Relaxed structures: TiCo

In TiCo, every Ti atom was replaced by Al or Mn. Each began in the structure of TiCo, and the atoms and the lattice relaxed within its symmetry.

TiCo (Pm-3m), spin-polarized, relaxed in optB86b-vdW (VASP):
{"group": "Pm-3m", "cell": {"a": 2.953}, "sites": [["Co", "1b", 0.5, 0.5, 0.5], ["Ti", "1a", 0, 0, 0]]}

AlCo (Pm-3m), relaxed in optB86b-vdW (VASP):
{"group": "Pm-3m", "cell": {"a": 2.836}, "sites": [["Al", "1a", 0, 0, 0], ["Co", "1b", 0.5, 0.5, 0.5]]}

AlCo (Pm-3m), relaxed in vdW-DF-cx (SIESTA):
{"group": "Pm-3m", "cell": {"a": 2.841}, "sites": [["Al", "1a", 0, 0, 0], ["Co", "1b", 0.5, 0.5, 0.5]]}

MnCo (Pm-3m), spin-polarized, relaxed in PBEsol (GPAW):
{"group": "Pm-3m", "cell": {"a": 2.817}, "sites": [["Co", "1b", 0.5, 0.5, 0.5], ["Mn", "1a", 0, 0, 0]]}

MnCo (Pm-3m), spin-polarized, relaxed in optB86b-vdW (VASP):
{"group": "Pm-3m", "cell": {"a": 2.826}, "sites": [["Co", "1b", 0.5, 0.5, 0.5], ["Mn", "1a", 0, 0, 0]]}

MnCo (Pm-3m), spin-polarized, relaxed in vdW-DF-cx (SIESTA):
{"group": "Pm-3m", "cell": {"a": 2.822}, "sites": [["Co", "1b", 0.5, 0.5, 0.5], ["Mn", "1a", 0, 0, 0]]}

AlCo (Pm-3m), held on the lattice of TiCo, spin-polarized, relaxed in optB86b-vdW (VASP):
{"group": "Pm-3m", "cell": {"a": 2.953}, "sites": [["Al", "1a", 0, 0, 0], ["Co", "1b", 0.5, 0.5, 0.5]]}

AlCo (Pm-3m), held on the lattice of TiCo, spin-polarized, relaxed in vdW-DF-cx (SIESTA):
{"group": "Pm-3m", "cell": {"a": 2.947}, "sites": [["Al", "1a", 0, 0, 0], ["Co", "1b", 0.5, 0.5, 0.5]]}
